Relaxed structures: Fe3Ni3O8

A uniaxial stress strained Fe3Ni3O8 along [001]. Positive strain is tensile. The atoms and the rest of the lattice relaxed, so that the only stress is the imposed one.

Fe3Ni3O8 (Imm2), -1.6% uniaxial strain along [001], spin-polarized, relaxed in PBEsol (Quantum ESPRESSO) (doubtful):
{"group": "Imm2", "cell": {"a": 5.637, "b": 5.789, "c": 8.018}, "sites": [["Fe", "2a", 0, 0, 0.4941], ["Fe", "4c", 0.2471, 0.5, 0.6229], ["Ni", "2b", 0, 0.5, 0.2504], ["Ni", "4d", 0, 0.248, 0.8755], ["O", "4c", 0.2312, 0.5, 0.8612], ["O", "4c", 0.2338, 0, 0.8922], ["O", "4d", 0, 0.2206, 0.1206], ["O", "4d", 0, 0.2711, 0.6303]]}

Fe3Ni3O8 (Imm2), -0.8% uniaxial strain along [001], spin-polarized, relaxed in PBEsol (Quantum ESPRESSO) (doubtful):
{"group": "Imm2", "cell": {"a": 5.622, "b": 5.767, "c": 8.083}, "sites": [["Fe", "2a", 0, 0, 0.4939], ["Fe", "4c", 0.2476, 0.5, 0.623], ["Ni", "2b", 0, 0.5, 0.2515], ["Ni", "4d", 0, 0.2482, 0.8754], ["O", "4c", 0.2323, 0.5, 0.8598], ["O", "4c", 0.2346, 0, 0.8936], ["O", "4d", 0, 0.2222, 0.1195], ["O", "4d", 0, 0.2702, 0.631]]}

Fe3Ni3O8 (Imm2), +0.8% uniaxial strain along [001], spin-polarized, relaxed in PBEsol (Quantum ESPRESSO) (doubtful):
{"group": "Imm2", "cell": {"a": 5.591, "b": 5.724, "c": 8.213}, "sites": [["Fe", "2a", 0, 0, 0.5064], ["Fe", "4c", 0.2491, 0.5, 0.3769], ["Ni", "2b", 0, 0.5, 0.7464], ["Ni", "4d", 0, 0.2487, 0.1248], ["O", "4c", 0.2346, 0.5, 0.1429], ["O", "4c", 0.2356, 0, 0.104], ["O", "4d", 0, 0.2256, 0.8824], ["O", "4d", 0, 0.269, 0.3678]]}

Fe3Ni3O8 (Imm2), +1.6% uniaxial strain along [001], spin-polarized, relaxed in PBEsol (Quantum ESPRESSO) (doubtful):
{"group": "Imm2", "cell": {"a": 5.577, "b": 5.703, "c": 8.278}, "sites": [["Fe", "2a", 0, 0, 0.5065], ["Fe", "4c", 0.2497, 0, 0.8768], ["Ni", "2b", 0, 0.5, 0.7453], ["Ni", "4d", 0, 0.249, 0.1249], ["O", "4c", 0.2358, 0.5, 0.1441], ["O", "4c", 0.236, 0, 0.1027], ["O", "4d", 0, 0.2275, 0.8832], ["O", "4d", 0, 0.2686, 0.3673]]}

Fe3Ni3O8 (Imm2), +1.6% uniaxial strain along [001], other dimensions held, spin-polarized, relaxed in PBEsol (Quantum ESPRESSO) (doubtful):
{"group": "Imm2", "cell": {"a": 5.608, "b": 5.746, "c": 8.278}, "sites": [["Fe", "2a", 0, 0, 0.5069], ["Fe", "4c", 0.2496, 0.5, 0.3769], ["Ni", "2b", 0, 0.5, 0.7454], ["Ni", "4d", 0, 0.2488, 0.1249], ["O", "4c", 0.2349, 0.5, 0.1436], ["O", "4c", 0.2354, 0, 0.1031], ["O", "4d", 0, 0.2255, 0.8822], ["O", "4d", 0, 0.2695, 0.3682]]}
